Relaxed structures from a DFT study of interstitial Li in Te (P3121)

They can include metastable forms and reference structures, such as a clean host or a free molecule. Learned potentials proposed many of the starting structures, and made any amorphous part.

A periodic cell (LiTe54, charge +1), relaxed in r2SCAN+rVV10:
55
Lattice="-13.4167 0 0 -6.7084 -11.6192 0 -6.7084 3.8731 11.8911" pbc="T T T"
Te -9.564 -8.802 0.019
Te -11.786 -4.923 0.017
Te -7.312 -4.944 0.005
Te -5.06 -1.072 0.005
Li -16.282 -10.031 0.774
Te -12.193 -7.672 2.035
Te -7.806 -7.718 2.014
Te -16.78 -7.536 2.025
Te -10.004 -3.872 2.008
Te -5.521 -3.871 1.994
Te -14.468 -3.827 1.99
Te -7.675 -0.101 2.018
Te -12.291 -0.006 1.995
Te -3.284 0.008 1.989
Te -16.239 -2.813 3.943
Te -14.019 1.048 3.947
Te -14.008 -6.668 3.954
Te -9.554 -6.713 3.975
Te -18.543 -6.649 4.01
Te -7.279 -2.886 3.972
Te -11.772 -2.844 3.962
Te -9.449 0.936 3.979
Te -5.042 1.034 3.952
Te -14.02 -8.808 5.945
Te -14.039 -1.072 5.946
Te -22.961 -8.849 5.951
Te -18.495 -8.809 5.953
Te -20.727 -4.961 5.988
Te -16.266 -4.92 5.963
Te -11.817 -4.948 5.968
Te -18.492 -1.072 5.96
Te -9.538 -1.134 5.968
Te -21.112 -7.791 7.9
Te -16.689 -7.736 7.92
Te -12.257 -7.739 7.928
Te -10.019 -3.868 7.936
Te -18.913 -3.839 7.938
Te -14.486 -3.848 7.937
Te -16.695 0.005 7.934
Te -12.225 -0.001 7.911
Te -7.729 0.009 7.93
Te -22.927 -6.824 9.808
Te -11.777 -2.74 9.847
Te -18.438 -6.715 9.874
Te -14.01 -6.685 9.883
Te -20.681 -2.75 9.858
Te -16.246 -2.821 9.896
Te -18.464 1.041 9.885
Te -13.972 1.017 9.879
Te -9.507 1.077 9.866
Te -20.568 -4.831 11.861
Te -11.891 -4.779 11.879
Te -9.548 -0.993 11.88
Te -16.246 2.679 11.877
Te -7.339 2.818 11.887

A periodic cell (LiTe54, charge -1), relaxed in r2SCAN+rVV10:
55
Lattice="-13.4167 0 0 -6.7084 -11.6192 0 -6.7084 3.8731 11.8911" pbc="T T T"
Te -13.968 -8.739 0.009
Te -16.288 -5.022 0.001
Te -11.796 -4.966 0.026
Li -16.43 -9.92 0.856
Te -12.286 0.038 1.935
Te -7.619 -7.702 2.035
Te -5.507 -3.854 1.985
Te -14.424 -3.808 1.981
Te -9.961 -3.832 2.01
Te -7.688 0.016 2.045
Te -3.302 0.049 1.976
Te -12.001 -7.638 2.14
Te -16.462 -7.491 2.203
Te -16.201 -2.826 3.915
Te -13.995 1.077 3.897
Te -5.039 1.054 3.948
Te -18.45 -6.691 3.953
Te -9.414 -6.678 3.965
Te -13.813 -6.599 3.989
Te -7.241 -2.89 3.959
Te -11.71 -2.828 3.953
Te -9.468 1.014 3.995
Te -18.514 -8.798 5.931
Te -20.747 -5.012 5.933
Te -11.791 -4.985 5.915
Te -16.278 -4.927 5.917
Te -5.096 -1.078 5.941
Te -14.039 -1.022 5.908
Te -22.962 -8.807 5.957
Te -14.04 -8.788 5.951
Te -9.548 -1.117 5.966
Te -21.11 -7.731 7.946
Te -14.471 -3.847 7.945
Te -16.707 0.028 7.949
Te -12.232 0.034 7.918
Te -7.758 0.015 7.944
Te -16.7 -7.713 7.959
Te -12.279 -7.74 7.955
Te -9.957 -3.882 7.968
Te -18.931 -3.849 7.975
Te -23.01 -6.751 9.803
Te -14.194 -6.797 9.848
Te -18.524 -6.666 9.878
Te -11.756 -2.876 9.896
Te -20.709 -2.83 9.902
Te -16.222 -2.841 9.908
Te -18.502 1.002 9.886
Te -14.006 1.018 9.876
Te -9.596 0.955 9.879
Te -12.042 -4.993 11.735
Te -7.457 2.729 11.795
Te -16.298 2.768 11.837
Te -16.315 -4.935 11.883
Te -14.033 -1.103 11.889
Te -11.851 2.837 11.861

A periodic cell (LiTe54, charge +1), relaxed in r2SCAN+rVV10:
55
Lattice="-13.4167 0 0 -6.7084 -11.6192 0 -6.7084 3.8731 11.8911" pbc="T T T"
Te -9.567 -8.824 0.018
Te -7.337 -4.981 0.01
Te -5.083 -1.058 0.022
Te -0.624 -1.054 0.015
Te -10.096 -4.018 1.94
Te -5.485 -3.948 1.944
Te -7.768 -7.769 1.998
Te -16.713 -7.715 1.966
Te -12.232 -7.706 1.983
Te -14.521 -3.872 1.966
Te -12.276 0.034 1.991
Te -3.289 0.014 2
Te -7.71 0.14 1.989
Li -9.383 -1.615 3.34
Te -18.475 -6.722 3.941
Te -13.997 -6.673 3.938
Te -11.845 -2.937 3.936
Te -16.249 -2.836 3.94
Te -9.523 -6.758 3.97
Te -7.101 -2.974 4.021
Te -14.021 1.039 3.963
Te -5.036 1.054 3.962
Te -9.531 1.219 3.959
Te -22.982 -8.838 5.982
Te -18.506 -8.815 5.961
Te -14.005 -8.759 5.971
Te -20.73 -5.07 6.007
Te -11.809 -4.991 5.982
Te -16.281 -4.948 5.956
Te -14.041 -1.075 5.963
Te -18.466 -1.047 5.988
Te -9.549 -0.902 6.047
Te -16.707 -7.736 7.942
Te -18.919 -3.896 7.932
Te -14.492 -3.875 7.934
Te -10.027 -3.828 7.913
Te -21.178 -7.74 7.96
Te -12.234 -7.707 7.958
Te -16.697 0.018 7.957
Te -12.283 0.02 7.959
Te -7.699 0.082 7.973
Te -20.7 -2.798 9.845
Te -18.47 -6.706 9.9
Te -14.018 -6.682 9.901
Te -22.945 -6.619 9.882
Te -16.248 -2.848 9.885
Te -11.789 -2.802 9.87
Te -14.02 1.033 9.922
Te -18.473 1.079 9.887
Te -9.523 1.101 9.896
Te -18.589 -1.092 11.825
Te -20.725 -4.856 11.871
Te -11.801 -4.91 11.882
Te -9.582 -1.044 11.869
Te -16.223 2.943 11.889

A periodic cell (LiTe54, charge -1), relaxed in r2SCAN+rVV10:
55
Lattice="-13.4167 0 0 -6.7084 -11.6192 0 -6.7084 3.8731 11.8911" pbc="T T T"
Te -9.534 -1.044 0.038
Te -18.484 -8.835 0.069
Te -14.084 -8.834 0.077
Te -7.347 -5.073 0.098
Te -16.24 -4.953 0.072
Te -11.766 -4.786 0.05
Te -5.156 -1.262 0.11
Te -14.002 -1.091 0.072
Te -9.484 -9.044 0.203
Te -7.736 -7.73 2.039
Te -5.553 -3.875 2.043
Te -14.436 -3.812 2.049
Te -9.977 -3.829 2.046
Te -7.784 0.019 2.037
Te -12.188 0.052 2.033
Te -12.344 -7.754 2.099
Te -16.696 -7.691 2.053
Te -3.314 -0.079 2.052
Te -16.21 -2.718 3.94
Te -9.5 -6.699 3.998
Te -18.457 -6.623 3.961
Te -14.094 -6.611 4.005
Te -11.746 -2.793 3.986
Te -7.311 -2.809 4.007
Te -5.059 1.049 4.008
Te -13.95 1.119 3.954
Te -9.533 1.071 3.984
Te -14.157 -8.985 5.999
Te -22.927 -8.837 6.03
Te -18.476 -8.811 6.008
Te -11.895 -5.12 5.999
Te -20.763 -4.997 6.001
Te -16.24 -4.916 5.999
Te -9.653 -1.246 6.02
Te -18.471 -1.046 6.021
Te -13.992 -1.047 5.986
Te -12.31 -7.748 7.923
Te -14.414 -3.853 7.928
Te -10.081 -3.917 7.937
Te -18.993 -3.803 7.932
Te -7.827 0.005 7.938
Te -21.12 -7.691 7.985
Te -16.698 -7.724 7.976
Te -12.227 0.037 7.983
Te -16.636 0.133 7.963
Te -20.769 -2.702 9.827
Te -18.434 1.204 9.833
Te -18.44 -6.726 9.945
Te -14.001 -6.687 9.933
Te -22.917 -6.619 9.871
Te -11.759 -2.825 9.943
Te -16.036 -2.659 9.865
Te -13.961 1.112 9.934
Te -9.537 1.056 9.95
Li -18.33 -3.698 11.011

A periodic cell (LiTe54, charge -1), relaxed in r2SCAN+rVV10:
55
Lattice="-13.4167 0 0 -6.7084 -11.6192 0 -6.7084 3.8731 11.8911" pbc="T T T"
Te -2.846 -4.849 0
Te -9.666 -1.265 0.038
Te -5.067 -1.049 0.003
Te -14.142 -9.152 0.088
Te -11.72 -5.28 0.224
Te -12.266 -7.951 2.006
Te -16.713 -7.72 1.964
Te -7.738 -7.702 1.96
Te -10.002 -3.87 1.97
Te -14.505 -3.81 2.003
Te -5.541 -3.817 1.986
Te -7.853 -0.064 2.003
Te -12.207 0.049 1.969
Te -3.268 0.046 1.981
Te -18.464 -6.658 3.903
Te -13.973 -6.727 3.92
Te -9.498 -6.65 3.889
Te -11.747 -2.832 3.943
Te -7.287 -2.772 3.917
Te -16.279 -2.725 3.923
Te -13.98 1.079 3.913
Te -5.06 1.123 3.887
Te -9.575 1.04 3.967
Te -18.537 -8.878 5.944
Te -14.013 -8.777 5.94
Te -9.559 -8.827 5.927
Te -20.725 -4.992 5.938
Te -16.284 -4.976 5.915
Te -14.057 -1.135 5.938
Te -11.769 -4.999 5.978
Te -9.633 -1.159 5.957
Te -18.502 -1.077 5.968
Te -7.838 0.126 7.848
Te -21.215 -7.717 7.917
Te -16.741 -7.698 7.888
Te -12.152 -7.582 7.899
Te -18.924 -3.894 7.877
Te -14.503 -3.809 7.881
Te -9.948 -3.822 7.91
Te -16.706 0.046 7.886
Te -12.282 0.032 7.897
Te -13.957 -6.556 9.801
Te -11.718 -2.741 9.815
Te -18.343 1.248 9.812
Te -9.59 1.219 9.797
Te -18.487 -6.669 9.877
Te -22.947 -6.646 9.872
Te -20.668 -3.028 9.875
Te -16.254 -2.768 9.87
Te -14.022 1.098 9.874
Li -20.467 -0.322 10.566
Te -16.224 -4.936 11.882
Te -11.757 -4.895 11.856
Te -14.008 -1.045 11.875
Te -7.271 2.932 11.86

A periodic cell (LiTe117, charge -1), relaxed in r2SCAN+rVV10:
118
Lattice="11.1806 11.6192 5.9455 -11.1806 11.6192 -5.9455 -6.7084 11.6192 11.8911" pbc="T T T"
Te -10.002 11.57 -3.943
Te -5.064 8.79 -2.002
Te -7.347 12.679 -1.978
Te -9.61 16.506 -1.981
Te -5.076 16.535 -1.979
Te -5.069 6.701 -0.001
Te -7.303 10.577 0.009
Te -2.844 10.574 0.016
Te -5.061 14.448 0.015
Te -0.541 14.497 -0.038
Te -11.78 18.255 0.049
Te -7.329 18.296 0.002
Te -2.822 18.324 0.006
Te -0.605 22.162 0.015
Te -0.608 6.451 0.114
Te -9.546 14.37 0.051
Te -1.077 3.761 2.01
Te 3.381 3.82 2.002
Te -3.292 7.721 1.986
Te -1.05 11.559 2.014
Te 3.411 11.606 1.994
Te -5.546 11.66 1.99
Te -12.233 15.453 2.003
Te -7.775 15.481 1.986
Te -3.26 15.478 1.984
Te 1.221 15.477 1.966
Te -9.986 19.317 2.011
Te -5.531 19.34 1.97
Te 3.422 19.342 1.987
Te -14.474 19.376 1.99
Te -1.039 19.35 1.987
Te -3.296 23.195 1.993
Te 1.172 7.478 2.062
Te -5.062 8.825 3.937
Te 3.859 8.77 3.948
Te 6.104 12.66 3.949
Te -5.051 16.531 3.947
Te 3.869 16.53 3.949
Te -2.856 4.875 3.979
Te -0.602 8.693 3.994
Te 1.622 12.641 3.969
Te -7.32 12.682 3.962
Te -2.838 12.68 3.955
Te -9.555 16.511 3.969
Te -0.577 16.516 3.954
Te -11.779 20.385 3.972
Te -7.311 20.367 3.962
Te -2.836 20.392 3.957
Te 1.64 20.396 3.963
Te -0.604 24.235 3.982
Te -5.079 24.274 3.962
Te -2.834 10.554 5.938
Te 3.884 14.44 5.943
Te -9.559 22.158 5.946
Te -7.29 26.161 5.916
Te 1.634 10.544 5.966
Te -7.306 10.561 5.951
Te 6.099 10.561 5.953
Te -9.545 14.411 5.963
Te -5.061 14.424 5.952
Te -0.59 14.429 5.961
Te 8.319 14.372 5.952
Te -11.799 18.269 5.964
Te -7.279 18.272 5.955
Te -2.837 18.296 5.956
Te 1.661 18.29 5.964
Te -0.578 22.11 5.983
Te -14.022 22.17 5.959
Te -5.08 22.192 5.962
Te -2.835 26.028 5.975
Te -5.519 11.609 7.924
Te -1.057 11.599 7.927
Te 3.41 11.6 7.936
Te -7.762 15.458 7.938
Te -3.277 15.458 7.932
Te 1.187 15.472 7.942
Te 5.668 15.488 7.906
Te -10.003 19.318 7.924
Te -5.464 19.288 7.923
Te -1.086 19.343 7.949
Te 3.426 19.373 7.919
Te -12.262 23.241 7.927
Te -3.292 23.206 7.939
Te 1.183 23.162 7.948
Te -7.775 23.315 7.869
Te -9.998 27.112 7.929
Te -5.517 27.311 7.867
Te -4.991 24.52 9.743
Te -7.306 28.279 9.849
Te -7.31 12.643 9.906
Te -2.84 12.646 9.903
Te 1.629 12.652 9.918
Te -9.538 16.498 9.921
Te -5.064 16.48 9.911
Te -0.608 16.546 9.909
Te 3.88 16.599 9.862
Te -7.255 20.179 9.927
Te -2.887 20.408 9.937
Te 1.627 20.427 9.895
Te -0.609 24.24 9.919
Te -9.566 24.349 9.876
Te -2.846 28.175 9.891
Te -5.07 32.05 9.901
Li -7.035 22.907 10.647
Te -5.075 14.369 11.919
Te -0.606 14.437 11.911
Te -2.836 18.237 11.905
Te 1.643 18.328 11.887
Te 6.083 18.315 11.912
Te -0.608 22.153 11.905
Te -2.891 26.005 11.871
Te -5.065 29.93 11.901
Te -4.952 21.854 12.111
Te -1.074 19.328 13.862
Te 3.41 19.416 13.861
Te 1.178 23.203 13.874
Te -1.087 27.066 13.851
Te 1.614 20.435 15.845

A periodic cell (LiTe117, charge +1), relaxed in r2SCAN+rVV10:
118
Lattice="11.1806 11.6192 5.9455 -11.1806 11.6192 -5.9455 -6.7084 11.6192 11.8911" pbc="T T T"
Te -10.028 11.615 -3.949
Te -5.05 8.714 -1.951
Te -5.074 16.542 -1.975
Te -7.248 12.578 -1.943
Te -9.637 16.578 -1.897
Te -5.055 6.671 0.027
Te -0.597 6.735 -0.006
Te -7.294 10.527 0.03
Te -2.831 10.581 0.003
Te -9.542 14.465 0.02
Te -5.056 14.471 0.004
Te -0.597 14.462 0.005
Te -11.787 18.338 0.002
Te -7.299 18.347 -0.002
Te -2.831 18.345 0.004
Te -0.61 22.231 -0.007
Te -1.108 3.91 2.008
Te 3.332 4.082 2.018
Te -3.282 7.75 1.995
Te 1.177 7.761 1.987
Te -5.517 11.614 1.991
Te -1.046 11.624 1.977
Te 3.425 11.629 1.976
Te -12.236 15.496 1.986
Te -7.747 15.493 1.986
Te -3.28 15.502 1.987
Te 1.19 15.488 1.988
Te -9.963 19.347 1.973
Te -14.465 19.372 1.989
Te -5.502 19.368 1.971
Te -1.045 19.373 1.983
Te 3.428 19.352 1.99
Te -3.295 23.244 1.979
Te -2.882 4.929 3.987
Te -5.071 8.796 3.972
Te -0.607 8.8 3.961
Te 3.879 8.793 3.957
Te -7.307 12.659 3.961
Te -2.83 12.657 3.959
Te 1.639 12.662 3.957
Te 6.112 12.661 3.962
Te -9.539 16.517 3.962
Te -5.071 16.533 3.964
Te -0.594 16.534 3.966
Te 3.876 16.518 3.971
Te -11.736 20.361 3.957
Te -7.295 20.39 3.954
Te -2.838 20.405 3.956
Te 1.642 20.392 3.974
Te -5.074 24.285 3.96
Te -0.614 24.308 3.966
Te -7.323 10.592 5.937
Te -2.82 10.586 5.933
Te 1.64 10.592 5.941
Te 6.116 10.594 5.939
Te -9.544 14.454 5.946
Te -5.075 14.461 5.938
Te -0.589 14.469 5.945
Te -11.76 18.307 5.949
Te -7.31 18.331 5.94
Te -2.837 18.335 5.93
Te 1.64 18.33 5.948
Te -14.003 22.078 5.926
Te -9.518 22.203 5.939
Te -5.067 22.219 5.938
Te -0.598 22.227 5.937
Te 3.869 14.451 5.952
Te 8.331 14.466 5.952
Te -7.299 26.089 5.957
Te -2.843 26.085 5.952
Li -14.056 24.853 6.743
Te -5.542 11.615 7.912
Te -0.98 11.578 7.885
Te 3.448 11.605 7.919
Te -7.765 15.498 7.923
Te -3.29 15.487 7.913
Te 1.193 15.518 7.917
Te 5.645 15.49 7.937
Te -9.978 19.345 7.93
Te -5.519 19.382 7.916
Te -1.054 19.372 7.913
Te 3.422 19.372 7.932
Te -7.741 23.243 7.925
Te -3.289 23.263 7.92
Te 1.188 23.253 7.92
Te -5.516 27.12 7.934
Te -12.163 23.144 7.951
Te -9.953 27.167 7.958
Te -2.815 12.53 9.844
Te -5.068 16.621 9.84
Te 1.663 12.643 9.888
Te -7.304 12.675 9.905
Te -9.544 16.527 9.912
Te 3.869 16.533 9.921
Te -0.602 16.603 9.871
Te -7.308 20.416 9.903
Te 1.626 20.425 9.9
Te -2.825 20.458 9.887
Te -9.537 24.262 9.907
Te -5.071 24.286 9.909
Te -0.598 24.291 9.906
Te -7.311 28.148 9.915
Te -2.828 28.146 9.915
Te -5.073 32.019 9.923
Te -5.165 14.636 11.88
Te -0.47 14.556 11.852
Te 6.105 18.35 11.899
Te -2.824 18.402 11.86
Te 1.642 18.367 11.885
Te -5.066 22.216 11.886
Te -0.595 22.223 11.887
Te -2.826 26.08 11.892
Te -5.071 29.941 11.9
Te -1.04 19.391 13.866
Te 3.426 19.379 13.873
Te 1.187 23.248 13.871
Te -1.043 27.108 13.877
Te 1.643 20.413 15.859

A periodic cell (LiTe54, charge +1), relaxed in HSE06:
55
Lattice="-13.4167 0 0 -6.7084 -11.6192 0 -6.7084 3.8731 11.8911" pbc="T T T"
Te -9.545 -8.771 0.019
Te -11.767 -4.893 0.018
Te -7.292 -4.911 0.008
Te -5.038 -1.04 -0.001
Li -16.289 -10.026 0.783
Te -12.228 -7.676 2.026
Te -7.834 -7.724 2.01
Te -16.817 -7.546 2.012
Te -10.034 -3.875 2.01
Te -5.551 -3.876 1.993
Te -14.5 -3.832 1.986
Te -7.713 -0.1 2.008
Te -12.307 -0.003 1.986
Te -3.316 0.005 1.985
Te -16.222 -2.841 3.943
Te -14.001 1.021 3.943
Te -5.034 1.006 3.944
Te -18.53 -6.682 4.013
Te -13.997 -6.704 3.95
Te -9.535 -6.74 3.979
Te -11.752 -2.867 3.963
Te -7.264 -2.915 3.974
Te -9.436 0.909 3.975
Te -18.467 -8.786 5.95
Te -14.007 -8.772 5.945
Te -14.022 -1.037 5.944
Te -22.94 -8.815 5.958
Te -20.706 -4.929 5.992
Te -16.249 -4.887 5.96
Te -11.793 -4.912 5.967
Te -9.519 -1.098 5.976
Te -18.471 -1.037 5.957
Te -21.147 -7.793 7.903
Te -16.725 -7.735 7.917
Te -12.291 -7.737 7.926
Te -10.049 -3.884 7.941
Te -18.95 -3.842 7.939
Te -14.519 -3.849 7.936
Te -16.733 0.001 7.937
Te -12.259 -0.003 7.904
Te -7.764 0.004 7.927
Te -22.916 -6.86 9.831
Te -11.759 -2.766 9.841
Te -18.432 -6.74 9.876
Te -13.988 -6.709 9.888
Te -20.676 -2.787 9.865
Te -16.231 -2.849 9.899
Te -18.447 1.018 9.892
Te -13.957 0.989 9.877
Te -9.491 1.052 9.859
Te -20.578 -4.821 11.87
Te -11.859 -4.749 11.883
Te -9.525 -0.96 11.875
Te -16.233 2.71 11.886
Te -7.318 2.85 11.885

A periodic cell (LiTe54, charge -1), relaxed in HSE06:
55
Lattice="-13.4167 0 0 -6.7084 -11.6192 0 -6.7084 3.8731 11.8911" pbc="T T T"
Te -16.199 -4.824 0.012
Te -14.15 -9.217 0.153
Te -11.755 -5.355 0.315
Te -7.819 -7.688 1.934
Te -10.1 -3.851 1.94
Te -12.366 -8.111 2.024
Te -16.714 -7.729 1.97
Te -14.459 -3.813 2.007
Te -5.597 -3.82 1.965
Te -7.928 -0.202 1.974
Te -3.352 0.028 1.952
Te -12.234 0.051 1.957
Te -13.942 -6.79 3.916
Te -18.432 -6.673 3.902
Te -9.532 -6.689 3.883
Te -16.221 -2.751 3.913
Te -11.753 -2.821 3.937
Te -7.312 -2.82 3.92
Te -5.12 1.011 3.89
Te -13.965 1.075 3.898
Te -9.508 0.949 3.957
Te -9.573 -8.783 5.906
Te -18.447 -8.741 5.916
Te -20.725 -4.941 5.937
Te -16.189 -4.827 5.909
Te -14.008 -0.989 5.925
Te -13.941 -8.715 5.972
Te -11.747 -4.897 5.986
Te -18.508 -1.083 5.973
Te -9.546 -1.099 5.979
Te -21.274 -7.713 7.883
Te -16.727 -7.675 7.895
Te -12.16 -7.499 7.883
Te -18.995 -3.87 7.89
Te -9.961 -3.811 7.926
Te -14.517 -3.725 7.901
Te -16.793 0.07 7.888
Te -12.284 0.072 7.899
Te -7.757 0.101 7.873
Te -13.922 -6.556 9.805
Te -14.018 1.072 9.85
Te -9.483 1.119 9.837
Te -18.442 1.265 9.771
Te -22.95 -6.729 9.864
Te -18.47 -6.712 9.854
Te -20.672 -3.098 9.924
Te -11.685 -2.799 9.86
Te -16.274 -2.746 9.867
Li -20.387 -0.394 10.634
Te -16.217 -4.863 11.84
Te -7.232 2.973 11.836
Te -25.143 -4.864 11.87
Te -14.019 -0.985 11.861
Te -16.455 2.583 11.888
Te -11.764 2.847 11.858

A periodic cell (LiTe54, net moment 1 μB), relaxed in HSE06:
55
Lattice="-13.4167 0 0 -6.7084 -11.6192 0 -6.7084 3.8731 11.8911" pbc="T T T"
Te -9.528 -8.777 0.006
Te -13.895 -8.692 0.024
Te -16.26 -4.948 0.025
Te -11.756 -4.912 0.014
Te -7.288 -4.929 0
Te -5.068 -1.027 0.002
Li -16.407 -9.9 0.857
Te -12.352 0.019 1.949
Te -7.704 -7.739 1.989
Te -10.011 -3.868 1.989
Te -5.552 -3.878 1.985
Te -14.494 -3.837 1.982
Te -7.756 -0.03 2.015
Te -3.329 0.015 1.983
Te -12.112 -7.665 2.065
Te -16.598 -7.492 2.167
Te -9.444 -6.74 3.943
Te -16.223 -2.859 3.934
Te -11.731 -2.891 3.95
Te -14.017 1.042 3.926
Te -18.5 -6.712 3.975
Te -13.828 -6.658 3.988
Te -7.266 -2.909 3.961
Te -9.477 0.987 3.982
Te -5.036 1.018 3.95
Te -13.989 -8.754 5.944
Te -11.758 -4.952 5.938
Te -16.261 -4.901 5.939
Te -14.016 -1.006 5.931
Te -22.927 -8.772 5.964
Te -18.5 -8.763 5.954
Te -20.727 -4.94 5.97
Te -9.532 -1.076 5.963
Te -18.477 -1.03 5.954
Te -21.149 -7.74 7.93
Te -16.731 -7.731 7.941
Te -18.97 -3.857 7.943
Te -14.504 -3.87 7.917
Te -10.006 -3.89 7.94
Te -16.73 0.014 7.932
Te -12.26 0.018 7.906
Te -7.793 -0.002 7.933
Te -12.304 -7.739 7.952
Te -22.952 -6.757 9.838
Te -14.136 -6.789 9.844
Te -18.464 -6.724 9.884
Te -16.207 -2.874 9.887
Te -11.749 -2.867 9.864
Te -20.686 -2.832 9.892
Te -18.45 1.004 9.891
Te -13.961 0.993 9.873
Te -9.535 0.965 9.886
Te -11.984 -4.912 11.751
Te -16.247 2.801 11.878
Te -7.391 2.807 11.853

A periodic cell (LiTe54, charge +1), relaxed in DD-RSH-CAM:
55
Lattice="-13.4167 0 0 -6.7084 -11.6192 0 -6.7084 3.8731 11.8911" pbc="T T T"
Te -9.557 -8.791 0.019
Te -11.78 -4.914 0.018
Te -7.304 -4.932 0.007
Te -5.053 -1.059 0.002
Li -16.288 -10.03 0.782
Te -12.207 -7.677 2.029
Te -7.813 -7.723 2.011
Te -16.794 -7.548 2.018
Te -10.014 -3.874 2.009
Te -5.53 -3.874 1.994
Te -14.479 -3.83 1.987
Te -7.689 -0.096 2.011
Te -12.292 -0.003 1.988
Te -3.293 0.007 1.986
Te -16.232 -2.821 3.942
Te -14.01 1.041 3.944
Te -5.041 1.026 3.946
Te -18.539 -6.661 4.011
Te -14.004 -6.683 3.95
Te -9.546 -6.723 3.977
Te -7.273 -2.895 3.973
Te -11.763 -2.848 3.962
Te -9.445 0.927 3.976
Te -14.018 -8.794 5.945
Te -14.035 -1.059 5.944
Te -22.954 -8.837 5.957
Te -18.484 -8.801 5.952
Te -20.719 -4.95 5.991
Te -16.261 -4.907 5.961
Te -11.807 -4.934 5.966
Te -18.484 -1.059 5.958
Te -9.535 -1.119 5.974
Te -21.124 -7.792 7.903
Te -16.703 -7.734 7.919
Te -12.268 -7.736 7.927
Te -10.028 -3.877 7.94
Te -18.926 -3.84 7.94
Te -14.496 -3.848 7.936
Te -16.709 0.003 7.937
Te -12.239 -0.002 7.907
Te -7.742 0.005 7.929
Te -22.922 -6.835 9.824
Te -11.769 -2.749 9.843
Te -18.44 -6.721 9.874
Te -13.999 -6.691 9.886
Te -20.684 -2.767 9.862
Te -16.24 -2.829 9.897
Te -18.457 1.036 9.89
Te -13.967 1.009 9.878
Te -9.5 1.07 9.862
Te -20.584 -4.836 11.867
Te -11.874 -4.773 11.88
Te -9.539 -0.982 11.876
Te -16.245 2.691 11.881
Te -7.331 2.83 11.885

A periodic cell (LiTe54, charge -1), relaxed in DD-RSH-CAM:
55
Lattice="-13.4167 0 0 -6.7084 -11.6192 0 -6.7084 3.8731 11.8911" pbc="T T T"
Te -2.812 -4.838 0
Te -9.698 -1.287 0.037
Te -14.146 -9.181 0.122
Te -11.76 -5.324 0.26
Te -7.781 -7.704 1.948
Te -12.311 -8.02 2.005
Te -16.711 -7.728 1.965
Te -10.058 -3.874 1.95
Te -14.479 -3.819 2.006
Te -5.567 -3.827 1.971
Te -7.876 -0.128 1.978
Te -12.216 0.039 1.966
Te -3.311 0.032 1.962
Te -13.96 -6.765 3.92
Te -18.454 -6.678 3.908
Te -9.513 -6.681 3.897
Te -16.26 -2.754 3.923
Te -11.749 -2.839 3.943
Te -7.298 -2.797 3.916
Te -9.533 0.989 3.95
Te -13.975 1.067 3.911
Te -5.09 1.082 3.884
Te -18.489 -8.806 5.923
Te -9.563 -8.806 5.929
Te -20.73 -4.961 5.942
Te -16.244 -4.894 5.914
Te -14.03 -1.056 5.933
Te -13.967 -8.756 5.958
Te -11.759 -4.963 5.99
Te -18.502 -1.078 5.964
Te -9.588 -1.139 5.963
Te -7.794 0.121 7.843
Te -21.241 -7.696 7.9
Te -16.735 -7.691 7.893
Te -12.15 -7.547 7.888
Te -18.962 -3.86 7.884
Te -14.511 -3.767 7.889
Te -9.957 -3.809 7.917
Te -16.756 0.071 7.891
Te -12.281 0.056 7.897
Te -13.941 -6.563 9.806
Te -11.71 -2.771 9.846
Te -9.525 1.161 9.81
Te -18.404 1.27 9.796
Te -22.939 -6.676 9.872
Te -18.479 -6.696 9.871
Te -20.674 -3.027 9.899
Te -16.267 -2.76 9.87
Te -14.02 1.085 9.863
Li -20.451 -0.33 10.608
Te -7.248 2.945 11.846
Te -16.218 -4.897 11.859
Te -11.742 -4.877 11.859
Te -14.01 -1.012 11.867
Te -11.762 2.835 11.875

A periodic cell (LiTe54, net moment 1 μB), relaxed in DD-RSH-CAM:
55
Lattice="-13.4167 0 0 -6.7084 -11.6192 0 -6.7084 3.8731 11.8911" pbc="T T T"
Te -9.566 -8.785 0.011
Te -11.78 -4.922 0.014
Te -7.311 -4.931 0.001
Li -16.367 -10.01 0.849
Te -7.744 -7.709 2.024
Te -9.986 -3.859 2.01
Te -5.519 -3.859 1.994
Te -14.46 -3.818 1.988
Te -7.674 -0.053 2.03
Te -12.297 0.013 1.975
Te -3.287 0.022 1.987
Te -12.136 -7.665 2.056
Te -16.675 -7.511 2.078
Te -16.23 -2.826 3.936
Te -14.013 1.047 3.934
Te -18.513 -6.671 3.986
Te -13.956 -6.679 3.955
Te -9.515 -6.73 3.97
Te -11.752 -2.863 3.959
Te -7.273 -2.895 3.971
Te -9.45 0.937 3.988
Te -5.034 1.02 3.953
Te -18.5 -8.78 5.949
Te -14.03 -8.806 5.949
Te -11.831 -4.971 5.933
Te -16.27 -4.914 5.939
Te -14.039 -1.04 5.936
Te -22.962 -8.836 5.959
Te -20.737 -4.971 5.964
Te -18.495 -1.068 5.955
Te -9.553 -1.137 5.971
Te -21.106 -7.765 7.921
Te -16.686 -7.711 7.941
Te -12.264 -7.736 7.934
Te -10.014 -3.879 7.935
Te -18.918 -3.835 7.943
Te -14.477 -3.84 7.938
Te -16.683 0.019 7.943
Te -12.219 0.021 7.917
Te -7.733 0.01 7.935
Te -22.941 -6.805 9.825
Te -18.462 -6.696 9.874
Te -14.06 -6.727 9.873
Te -20.691 -2.796 9.867
Te -16.227 -2.833 9.896
Te -11.764 -2.806 9.858
Te -18.467 1.021 9.88
Te -13.975 1.019 9.871
Te -9.522 1.028 9.866
Te -11.948 -4.844 11.826
Te -20.619 -4.834 11.885
Te -9.564 -1.033 11.881
Te -16.266 2.729 11.859
Te -11.788 2.829 11.879
Te -7.384 2.797 11.859
